Relaxed structures: InGaAl2N4

One point defect at a time was put into InGaAl2N4: Al vacancy (site 2 of 2); Ga-on-Al antisite (site 2 of 2). The perfect cell has 32 atoms. Its lattice was held, and the atoms relaxed.

InGaAl2N4 (P2221), relaxed in PBE (VASP):
{"group": "P222_1", "cell": {"a": 4.606, "b": 9.141, "c": 4.603}, "sites": [["Al", "2c", 0, 0.1314, 0.25], ["Al", "2d", 0.5, 0.381, 0.25], ["Ga", "2c", 0, 0.3817, 0.75], ["In", "2d", 0.5, 0.131, 0.75], ["N", "2a", 0.2023, 0, 0.5], ["N", "2b", 0.2673, 0.5, 0.5], ["N", "4e", 0.2362, 0.2635, 0.0309]]}

A neutral Al vacancy (site 2 of 2) in InGaAl2N4 (P2221), 32-atom cell, spin-polarized, relaxed in PBE (VASP):
31
Lattice="-4.6056 4.6033 0 4.6056 4.6033 0 0 4.6033 -9.1412" pbc="T T T"
N 0.965 5.759 -7.97
N -0.965 8.051 -7.97
N 3.687 8.056 -8
N 0.919 10.358 -8
Al 0 6.905 -6.798
In -2.303 9.207 -6.767
In 2.303 9.207 -6.83
Al 0 11.508 -6.797
N -1.103 5.89 -5.611
N -3.531 7.911 -5.583
N 1.103 7.92 -5.611
N -1.074 10.502 -5.583
Ga -0.02 4.584 -4.512
Al -2.323 6.897 -4.526
Al 2.323 6.913 -4.526
Ga 0.02 9.226 -4.512
N 1.082 5.869 -3.559
N -1.082 7.941 -3.559
N -1.24 3.455 -3.436
N -3.365 5.752 -3.436
Ga 0 2.302 -2.389
Al -2.303 4.603 -2.336
Ga 0 6.905 -2.305
N -1.106 5.628 -1.255
N 1.106 8.182 -1.255
N 0.912 3.481 -1.153
N 3.693 5.725 -1.153
In 2.301 2.341 -0.074
In 2.304 6.865 -0.074
Al -4.548 4.587 -0.029
Al -0.057 4.62 -0.029

A neutral Ga-on-Al antisite (site 2 of 2) in InGaAl2N4 (P2221), 32-atom cell, relaxed in PBE (VASP):
32
Lattice="-4.6056 4.6033 0 4.6056 4.6033 0 0 4.6033 -9.1412" pbc="T T T"
N 0.935 5.748 -7.986
N -0.935 8.062 -7.986
N 3.676 8.051 -8.001
N 0.93 10.362 -8.001
Al 0 6.905 -6.797
In -2.303 9.207 -6.786
In 2.303 9.207 -6.816
Al 0 11.508 -6.797
N -1.094 5.893 -5.602
N -3.522 7.912 -5.587
N 1.094 7.917 -5.602
N -1.083 10.501 -5.587
Ga -0.012 4.602 -4.52
Al -2.305 6.897 -4.525
Al 2.305 6.913 -4.525
Ga 0.012 9.207 -4.52
N 1.199 5.78 -3.464
N -1.199 8.03 -3.464
N -1.232 3.452 -3.429
N -3.373 5.754 -3.429
Ga 0 2.302 -2.347
Al -2.303 4.603 -2.34
Ga 2.303 4.603 -2.342
Ga 0 6.905 -2.346
N -1.087 5.612 -1.266
N 1.087 8.198 -1.266
N 1.057 3.564 -1.231
N 3.548 5.642 -1.231
Al -0.009 4.606 -0.047
In -2.302 6.894 -0.046
In 2.302 6.916 -0.046
Al 0.009 9.204 -0.047
